Relaxed structures: Pd2Ni3

The outermost plane of Pd on both faces of a (100) film of Pd2Ni3 was replaced by In, Pt or Au. The film has 10 atoms in its cell. They relaxed, at the in-plane lattice that an earlier step gave it.

A (100) film of Pd2Ni3, about 7 Å thick ({211} on the underlying cubic axes), spin-polarized, relaxed in PBEsol (Quantum ESPRESSO):
10
Lattice="6.3396 0 0 0 2.625 0 0 0 19.4597" pbc="T T F"
Pd 6.332 0 6.554
Ni 4.226 1.312 7.192
Ni 2.258 0 7.857
Ni 0.27 1.312 8.68
Pd 4.499 0 9.323
Pd 2.304 1.312 10.136
Ni 0.194 0 10.78
Ni 4.545 1.312 11.602
Ni 2.577 0 12.268
Pd 0.471 1.312 12.906

A (100) film of Pd2Ni3, about 7 Å thick ({211} on the underlying cubic axes), with In for the outermost Pd, spin-polarized, relaxed in PBEsol (Quantum ESPRESSO):
10
Lattice="6.3396 0 0 0 2.625 0 0 0 19.3326" pbc="T T F"
In 0.117 0 6.226
Ni 4.302 1.312 7.175
Ni 2.296 0 7.777
Ni 0.256 1.312 8.544
Pd 4.528 0 9.309
Pd 2.276 1.312 10.024
Ni 0.208 0 10.788
Ni 4.507 1.312 11.556
Ni 2.501 0 12.158
In 0.346 1.312 13.107

A (100) film of Pd2Ni3, about 7 Å thick ({211} on the underlying cubic axes), with Pt for the outermost Pd, spin-polarized, relaxed in PBEsol (Quantum ESPRESSO):
10
Lattice="6.3396 0 0 0 2.625 0 0 0 19.3326" pbc="T T F"
Pt 0.044 0 6.501
Ni 4.302 1.312 7.121
Ni 2.291 0 7.752
Ni 0.272 1.312 8.617
Pd 4.493 0 9.284
Pd 2.31 1.312 10.048
Ni 0.192 0 10.715
Ni 4.513 1.312 11.581
Ni 2.501 0 12.212
Pt 0.42 1.312 12.832

A (100) film of Pd2Ni3, about 7 Å thick ({211} on the underlying cubic axes), with Au for the outermost Pd, spin-polarized, relaxed in PBEsol (Quantum ESPRESSO):
10
Lattice="6.3396 0 0 0 2.625 0 0 0 19.3326" pbc="T T F"
Au 0.024 0 6.388
Ni 4.205 1.312 7.117
Ni 2.275 0 7.809
Ni 0.279 1.312 8.61
Pd 4.5 0 9.255
Pd 2.304 1.312 10.078
Ni 0.185 0 10.723
Ni 4.529 1.312 11.524
Ni 2.599 0 12.216
Au 0.439 1.312 12.945
